Relaxed structures: AgCu2AsTe4

In AgCu2AsTe4, every Ag atom was replaced by Na or Au. Each began in the structure of AgCu2AsTe4, and the atoms and the lattice relaxed within its symmetry.

AgCu2AsTe4 (I-42m), relaxed in r2SCAN+SOC:
{"group": "I-42m", "cell": {"a": 6.159, "c": 11.851}, "sites": [["Ag", "2a", 0, 0, 0], ["As", "2b", 0, 0, 0.5], ["Cu", "4d", 0, 0.5, 0.25], ["Te", "8i", 0.2432, 0.2432, 0.6378]]}

AgCu2AsTe4 (I-42m), relaxed in HSE03:
{"group": "I-42m", "cell": {"a": 6.218, "c": 11.711}, "sites": [["Ag", "2a", 0, 0, 0], ["As", "2b", 0, 0, 0.5], ["Cu", "4d", 0, 0.5, 0.25], ["Te", "8i", 0.2376, 0.2376, 0.636]]}

NaCu2AsTe4 (I-42m), relaxed in PBEsol:
{"group": "I-42m", "cell": {"a": 6.422, "c": 11.218}, "sites": [["As", "2b", 0, 0, 0.5], ["Cu", "4d", 0, 0.5, 0.25], ["Na", "2a", 0, 0, 0], ["Te", "8i", 0.2261, 0.2261, 0.6474]]}

NaCu2AsTe4 (I-42m), relaxed in HSE03:
{"group": "I-42m", "cell": {"a": 6.559, "c": 11.123}, "sites": [["As", "2b", 0, 0, 0.5], ["Cu", "4d", 0, 0.5, 0.25], ["Na", "2a", 0, 0, 0], ["Te", "8i", 0.2213, 0.2213, 0.6439]]}

NaCu2AsTe4 (I-42m), relaxed in HSE06:
{"group": "I-42m", "cell": {"a": 6.557, "c": 11.096}, "sites": [["As", "2b", 0, 0, 0.5], ["Cu", "4d", 0, 0.5, 0.25], ["Na", "2a", 0, 0, 0], ["Te", "8i", 0.221, 0.221, 0.6435]]}

AuCu2AsTe4 (I-42m), relaxed in PBEsol:
{"group": "I-42m", "cell": {"a": 6.05, "c": 11.843}, "sites": [["As", "2b", 0, 0, 0.5], ["Au", "2a", 0, 0, 0], ["Cu", "4d", 0, 0.5, 0.25], ["Te", "8i", 0.2498, 0.2498, 0.1372]]}

AuCu2AsTe4 (I-42m), relaxed in r2SCAN+SOC:
{"group": "I-42m", "cell": {"a": 6.101, "c": 11.919}, "sites": [["As", "2b", 0, 0, 0.5], ["Au", "2a", 0, 0, 0], ["Cu", "4d", 0, 0.5, 0.25], ["Te", "8i", 0.249, 0.249, 0.636]]}

AuCu2AsTe4 (I-42m), relaxed in HSE03:
{"group": "I-42m", "cell": {"a": 6.139, "c": 11.839}, "sites": [["As", "2b", 0, 0, 0.5], ["Au", "2a", 0, 0, 0], ["Cu", "4d", 0, 0.5, 0.25], ["Te", "8i", 0.2435, 0.2435, 0.634]]}

AuCu2AsTe4 (I-42m), relaxed in HSE06:
{"group": "I-42m", "cell": {"a": 6.132, "c": 11.818}, "sites": [["As", "2b", 0, 0, 0.5], ["Au", "2a", 0, 0, 0], ["Cu", "4d", 0, 0.5, 0.25], ["Te", "8i", 0.2428, 0.2428, 0.6338]]}

AuCu2AsTe4 (I-42m), held on the lattice of AgCu2AsTe4, relaxed in r2SCAN:
{"group": "I-42m", "cell": {"a": 6.161, "c": 11.808}, "sites": [["As", "2b", 0, 0, 0.5], ["Au", "2a", 0, 0, 0], ["Cu", "4d", 0, 0.5, 0.25], ["Te", "8i", 0.2478, 0.2478, 0.6363]]}

AuCu2AsTe4 (I-42m), held on the lattice of AgCu2AsTe4, relaxed in PBEsol:
{"group": "I-42m", "cell": {"a": 6.082, "c": 11.784}, "sites": [["As", "2b", 0, 0, 0.5], ["Au", "2a", 0, 0, 0], ["Cu", "4d", 0, 0.5, 0.25], ["Te", "8i", 0.2498, 0.2498, 0.1373]]}

AuCu2AsTe4 (I-42m), held on the lattice of AgCu2AsTe4, relaxed in HSE03:
{"group": "I-42m", "cell": {"a": 6.217, "c": 11.714}, "sites": [["As", "2b", 0, 0, 0.5], ["Au", "2a", 0, 0, 0], ["Cu", "4d", 0, 0.5, 0.25], ["Te", "8i", 0.243, 0.243, 0.6342]]}

AuCu2AsTe4 (I-42m), held on the lattice of AgCu2AsTe4, relaxed in HSE06:
{"group": "I-42m", "cell": {"a": 6.212, "c": 11.694}, "sites": [["As", "2b", 0, 0, 0.5], ["Au", "2a", 0, 0, 0], ["Cu", "4d", 0, 0.5, 0.25], ["Te", "8i", 0.2423, 0.2423, 0.634]]}
